Relaxed structures: La2Pd5Zn2

One point defect at a time was put into La2Pd5Zn2: Zn vacancy; La vacancy (16-fold site); Zn interstitial. The perfect cell has 36 atoms. Its lattice was held, and the atoms relaxed.

A neutral Zn vacancy in La2Pd5Zn2 (P4/mmm), 36-atom cell, relaxed in r2SCAN:
{"group": "I4mm", "cell": {"a": 8.505, "c": 18.789}, "sites": [["La", "8c", 0.2456, 0.2456, 0.495], ["La", "8c", 0.2483, 0.2483, 0.2508], ["Pd", "2a", 0, 0, 0.2505], ["Pd", "2a", 0, 0, 0.7475], ["Pd", "4b", 0, 0.5, 0.254], ["Pd", "8d", 0, 0.2318, 0.3678], ["Pd", "8d", 0, 0.2449, 0.8621], ["Pd", "8d", 0, 0.2527, 0.1374], ["Pd", "8d", 0, 0.2566, 0.6377], ["Zn", "2a", 0, 0, 0.0682], ["Zn", "2a", 0, 0, 0.574], ["Zn", "2a", 0, 0, 0.9368], ["Zn", "4b", 0, 0.5, 0.0622], ["Zn", "4b", 0, 0.5, 0.4267]]}

A neutral Zn vacancy in La2Pd5Zn2 (P4/mmm), 36-atom cell, relaxed in PBEsol:
{"group": "I4mm", "cell": {"a": 8.383, "c": 18.697}, "sites": [["La", "8c", 0.2466, 0.2466, 0.4949], ["La", "8c", 0.2485, 0.2485, 0.2509], ["Pd", "2a", 0, 0, 0.2511], ["Pd", "2a", 0, 0, 0.7487], ["Pd", "4b", 0, 0.5, 0.253], ["Pd", "8d", 0, 0.2335, 0.3673], ["Pd", "8d", 0, 0.2469, 0.8614], ["Pd", "8d", 0, 0.2519, 0.1386], ["Pd", "8d", 0, 0.2527, 0.638], ["Zn", "2a", 0, 0, 0.0667], ["Zn", "2a", 0, 0, 0.5675], ["Zn", "2a", 0, 0, 0.9365], ["Zn", "4b", 0, 0.5, 0.0629], ["Zn", "4b", 0, 0.5, 0.4296]]}

A neutral La vacancy (16-fold site) in La2Pd5Zn2 (P4/mmm), 36-atom cell, relaxed in r2SCAN:
{"group": "I4/mmm", "cell": {"a": 8.505, "c": 18.789}, "sites": [["La", "2b", 0, 0, 0.5], ["La", "4c", 0, 0.5, 0], ["La", "4d", 0, 0.5, 0.25], ["La", "4e", 0, 0, 0.2511], ["Pd", "8f", 0.25, 0.25, 0.25], ["Pd", "16n", 0, 0.2496, 0.3646], ["Pd", "16n", 0, 0.2517, 0.1404], ["Zn", "16m", 0.2434, 0.2434, 0.0658]]}

A neutral La vacancy (16-fold site) in La2Pd5Zn2 (P4/mmm), 36-atom cell, relaxed in PBEsol:
{"group": "I4/mmm", "cell": {"a": 8.383, "c": 18.697}, "sites": [["La", "2b", 0, 0, 0.5], ["La", "4c", 0, 0.5, 0], ["La", "4d", 0, 0.5, 0.25], ["La", "4e", 0, 0, 0.2515], ["Pd", "8f", 0.25, 0.25, 0.25], ["Pd", "16n", 0, 0.2497, 0.364], ["Pd", "16n", 0, 0.2514, 0.1415], ["Zn", "16m", 0.2426, 0.2426, 0.065]]}

A neutral Zn interstitial in La2Pd5Zn2 (P4/mmm), 36-atom cell, relaxed in r2SCAN:
{"group": "I4mm", "cell": {"a": 8.505, "c": 18.789}, "sites": [["La", "2a", 0, 0, 0.2036], ["La", "2a", 0, 0, 0.508], ["La", "2a", 0, 0, 0.7594], ["La", "2a", 0, 0, 0.9916], ["La", "4b", 0, 0.5, 0.0001], ["La", "4b", 0, 0.5, 0.247], ["Pd", "8c", 0.2485, 0.2485, 0.9981], ["Pd", "8d", 0, 0.2504, 0.8821], ["Pd", "8d", 0, 0.2516, 0.6113], ["Pd", "8d", 0, 0.2581, 0.1064], ["Pd", "8d", 0, 0.2729, 0.392], ["Zn", "2a", 0, 0, 0.3502], ["Zn", "8c", 0.2387, 0.2387, 0.3145], ["Zn", "8c", 0.2465, 0.2465, 0.6813]]}

A neutral Zn interstitial in La2Pd5Zn2 (P4/mmm), 36-atom cell, relaxed in PBEsol:
37
Lattice="0 8.3829 0 -8.3829 0 0 4.1915 4.1915 9.3483" pbc="T T T"
La 0 4.191 0.011
La -4.191 8.384 0.011
La -4.191 4.191 0.11
Pd 0 2.162 1.984
Pd 0 6.22 1.984
Pd -6.22 8.383 1.984
Pd -2.163 8.383 1.984
Pd -4.191 2.091 2.055
Pd -6.292 4.191 2.055
Pd -2.091 4.191 2.055
Pd -4.191 6.292 2.054
Zn -6.251 2.132 3.409
Zn -2.132 2.132 3.409
Zn -6.251 6.251 3.409
Zn -2.132 6.251 3.409
La 0 8.382 3.793
La 0 4.192 4.606
La -4.191 8.383 4.606
La -4.191 4.191 4.885
Zn -1.995 6.388 5.863
Zn 1.995 6.388 5.863
Zn -1.995 10.378 5.864
Zn 1.995 10.378 5.864
Zn 0 8.384 6.513
Pd -2.1 4.192 7.165
Pd 2.1 4.192 7.165
Pd -4.191 6.283 7.165
Pd -4.191 10.482 7.165
Pd 0 6.089 7.345
Pd -2.295 8.383 7.346
Pd 2.295 8.383 7.346
Pd 0 10.679 7.346
La -4.191 4.191 9.21
Pd -2.111 6.272 9.315
Pd 2.11 6.272 9.315
Pd -2.111 10.493 9.315
Pd 2.111 10.493 9.315
